Relaxed structures: MgCd2Zn2O5

One point defect at a time was put into MgCd2Zn2O5: O vacancy (next to 4 Zn); Li interstitial. The perfect cell has 50 atoms. Its lattice was held, and the atoms relaxed.

MgCd2Zn2O5 (I-4m2), relaxed in r2SCAN+D3(BJ):
{"group": "I-4m2", "cell": {"a": 3.326, "c": 24.044}, "sites": [["Cd", "4e", 0, 0, 0.3971], ["Mg", "2a", 0, 0, 0], ["O", "2c", 0, 0.5, 0.25], ["O", "4f", 0, 0.5, 0.0441], ["O", "4f", 0, 0.5, 0.6615], ["Zn", "4e", 0, 0, 0.2058]]}

A neutral O vacancy (next to 4 Zn) in MgCd2Zn2O5 (I-4m2), 50-atom cell, relaxed in r2SCAN:
{"group": "I-4", "cell": {"a": 7.466, "c": 24.105}, "sites": [["Cd", "4e", 0, 0, 0.3947], ["Cd", "8g", 0.1008, 0.6991, 0.8967], ["Cd", "8g", 0.1034, 0.7022, 0.1044], ["Mg", "2a", 0, 0, 0], ["Mg", "8g", 0.0996, 0.7006, 0.4996], ["O", "4f", 0, 0.5, 0.1621], ["O", "4f", 0, 0.5, 0.5441], ["O", "8g", 0.0961, 0.2048, 0.6637], ["O", "8g", 0.098, 0.205, 0.8364], ["O", "8g", 0.0987, 0.2003, 0.0451], ["O", "8g", 0.1, 0.1983, 0.4549], ["O", "8g", 0.1068, 0.1988, 0.2503], ["Zn", "4e", 0, 0, 0.2068], ["Zn", "8g", 0.0918, 0.6814, 0.7106], ["Zn", "8g", 0.097, 0.7025, 0.2936]]}

A neutral O vacancy (next to 4 Zn) in MgCd2Zn2O5 (I-4m2), 50-atom cell, relaxed in PBEsol:
{"group": "I-4", "cell": {"a": 7.463, "c": 24.016}, "sites": [["Cd", "4e", 0, 0, 0.3946], ["Cd", "8g", 0.1007, 0.699, 0.8966], ["Cd", "8g", 0.1036, 0.7024, 0.1045], ["Mg", "2a", 0, 0, 0], ["Mg", "8g", 0.0997, 0.7006, 0.4996], ["O", "4f", 0, 0.5, 0.1619], ["O", "4f", 0, 0.5, 0.5444], ["O", "8g", 0.0961, 0.205, 0.6637], ["O", "8g", 0.0977, 0.2053, 0.8363], ["O", "8g", 0.0987, 0.2002, 0.0455], ["O", "8g", 0.1, 0.1981, 0.4545], ["O", "8g", 0.1067, 0.1989, 0.2503], ["Zn", "4e", 0, 0, 0.2067], ["Zn", "8g", 0.0919, 0.6816, 0.7106], ["Zn", "8g", 0.097, 0.7023, 0.2937]]}

A neutral O vacancy (next to 4 Zn) in MgCd2Zn2O5 (I-4m2), 50-atom cell, relaxed in r2SCAN+D3(BJ):
{"group": "I-4", "cell": {"a": 7.437, "c": 24.044}, "sites": [["Cd", "4e", 0, 0, 0.3945], ["Cd", "8g", 0.1009, 0.6991, 0.8967], ["Cd", "8g", 0.1037, 0.7024, 0.1046], ["Mg", "2a", 0, 0, 0], ["Mg", "8g", 0.0996, 0.7006, 0.4996], ["O", "4f", 0, 0.5, 0.1621], ["O", "4f", 0, 0.5, 0.5441], ["O", "8g", 0.0957, 0.2052, 0.6638], ["O", "8g", 0.0978, 0.2054, 0.8362], ["O", "8g", 0.0985, 0.2004, 0.0451], ["O", "8g", 0.1, 0.1981, 0.4548], ["O", "8g", 0.1077, 0.1986, 0.2504], ["Zn", "4e", 0, 0, 0.2069], ["Zn", "8g", 0.0909, 0.6793, 0.711], ["Zn", "8g", 0.0967, 0.7028, 0.2935]]}

A neutral Li interstitial in MgCd2Zn2O5 (I-4m2), 50-atom cell, relaxed in r2SCAN:
51
Lattice="-6.6774 -3.3387 0 3.3387 -6.6774 0 -5.0081 1.6694 12.0527" pbc="T T T"
Mg -3.324 -6.659 0.03
Mg -0.014 -6.695 0.03
Mg -6.667 -3.344 0.022
Mg -3.339 -3.339 0.043
Mg -0.011 -3.334 0.022
O -1.669 -6.677 1.121
O 1.669 -6.72 1.062
O -5.007 -6.635 1.062
O -5.013 -3.328 1.104
O -1.664 -3.349 1.104
Cd 1.669 -5.008 2.349
Cd -4.979 -5.001 2.504
Cd -1.605 -5.003 2.521
Cd -5.073 -1.674 2.521
Cd -1.698 -1.676 2.504
O -6.677 -5.008 3.901
O -3.299 -4.987 3.915
O -3.378 -1.69 3.915
O -3.43 -8.34 3.969
O 0.091 -5.015 3.969
Li -5.008 -8.347 4.948
Zn -6.767 -6.609 5.001
Zn -3.263 -6.591 5.004
Zn -6.588 -3.407 5.001
Zn -3.339 -3.339 4.999
Zn -3.414 -0.086 5.004
O -5.012 -6.773 6.028
O -8.343 -3.243 6.028
O -1.669 -6.677 6.113
O -4.986 -3.364 6.088
O -1.692 -3.313 6.088
Zn -5.002 -5.066 7.127
Zn -1.675 -1.612 7.127
Zn -1.674 -4.984 7.168
Zn -5.004 -1.693 7.168
Zn -8.347 -1.669 7.352
O -6.677 -5.008 8.159
O -3.355 -5.021 8.192
O -3.323 -1.656 8.192
O -6.711 -8.339 8.251
O -6.644 -1.677 8.251
Cd -3.342 -6.657 9.643
Cd -6.703 -6.638 9.631
Cd -6.652 -3.378 9.631
Cd -3.339 -3.339 9.605
Cd -3.336 -0.021 9.643
O -8.363 -6.667 11.042
O -5.026 -6.686 11.028
O -8.328 -3.33 11.028
O -4.992 -3.349 11.042
O -5.008 0 11.03

A neutral Li interstitial in MgCd2Zn2O5 (I-4m2), 50-atom cell, relaxed in PBEsol:
51
Lattice="-6.6747 -3.3373 0 3.3373 -6.6747 0 -5.006 1.6687 12.0079" pbc="T T T"
Mg -3.323 -6.657 0.03
Mg -0.015 -6.693 0.03
Mg -6.663 -3.342 0.021
Mg -3.337 -3.337 0.043
Mg -0.011 -3.333 0.021
O -1.669 -6.675 1.124
O 1.668 -6.719 1.066
O -5.005 -6.63 1.066
O -5.011 -3.327 1.108
O -1.664 -3.347 1.108
Cd 1.669 -5.006 2.339
Cd -4.977 -4.998 2.497
Cd -1.605 -5.001 2.512
Cd -5.07 -1.673 2.512
Cd -1.697 -1.677 2.497
O -3.424 -8.337 3.949
O -6.675 -5.006 3.882
O -3.298 -4.984 3.896
O 0.087 -5.013 3.949
O -3.376 -1.69 3.896
Li -5.006 -8.343 4.927
Zn -6.764 -6.606 4.98
Zn -3.262 -6.588 4.982
Zn -6.585 -3.406 4.98
Zn -3.337 -3.337 4.978
Zn -3.413 -0.086 4.982
O -5.009 -6.767 6.008
O -8.34 -3.245 6.008
O -1.669 -6.675 6.091
O -4.983 -3.362 6.066
O -1.691 -3.312 6.066
Zn -5 -5.063 7.104
Zn -1.673 -4.982 7.144
Zn -5.002 -1.692 7.144
Zn -1.674 -1.611 7.104
Zn -8.343 -1.669 7.331
O -6.675 -5.006 8.132
O -6.709 -8.336 8.225
O -3.352 -5.018 8.165
O -6.64 -1.676 8.225
O -3.322 -1.657 8.165
Cd -3.341 -6.653 9.606
Cd -6.7 -6.635 9.595
Cd -6.649 -3.377 9.595
Cd -3.337 -3.337 9.568
Cd -3.334 -0.022 9.606
O -8.36 -6.664 10.993
O -5.024 -6.684 10.978
O -8.325 -3.328 10.978
O -4.99 -3.348 10.993
O -5.006 0 10.98

A neutral Li interstitial in MgCd2Zn2O5 (I-4m2), 50-atom cell, relaxed in r2SCAN+D3(BJ):
51
Lattice="-6.6515 -3.3257 0 3.3257 -6.6515 0 -4.9886 1.6629 12.0222" pbc="T T T"
Mg -0.015 -6.67 0.031
Mg -3.311 -6.633 0.031
Mg -6.641 -3.33 0.022
Mg -3.326 -3.326 0.043
Mg -0.011 -3.321 0.022
O -1.663 -6.651 1.117
O 1.662 -6.695 1.058
O -4.988 -6.608 1.058
O -4.994 -3.315 1.099
O -1.658 -3.336 1.099
Cd 1.663 -4.989 2.344
Cd -4.959 -4.981 2.497
Cd -1.597 -4.984 2.515
Cd -5.055 -1.668 2.515
Cd -1.692 -1.67 2.497
O -6.651 -4.989 3.89
O -3.285 -4.968 3.905
O -3.366 -1.684 3.905
O -3.416 -8.307 3.96
O 0.09 -4.996 3.96
Li -4.989 -8.314 4.936
Zn -6.741 -6.584 4.988
Zn -3.25 -6.566 4.991
Zn -6.562 -3.394 4.988
Zn -3.326 -3.326 4.986
Zn -3.401 -0.086 4.991
O -4.992 -6.748 6.012
O -8.311 -3.23 6.012
O -1.663 -6.651 6.099
O -4.965 -3.352 6.074
O -1.686 -3.3 6.074
Zn -4.983 -5.048 7.107
Zn -1.668 -4.964 7.15
Zn -4.984 -1.687 7.15
Zn -1.669 -1.603 7.107
Zn -8.314 -1.663 7.334
O -6.651 -4.989 8.136
O -6.686 -8.307 8.231
O -3.343 -5.002 8.171
O -6.617 -1.671 8.231
O -3.309 -1.65 8.171
Cd -6.678 -6.611 9.607
Cd -3.329 -6.631 9.619
Cd -6.625 -3.366 9.607
Cd -3.326 -3.326 9.581
Cd -3.322 -0.02 9.619
O -5.008 -6.661 11.001
O -8.331 -6.641 11.016
O -8.295 -3.317 11.001
O -4.972 -3.336 11.016
O -4.989 0 11.004
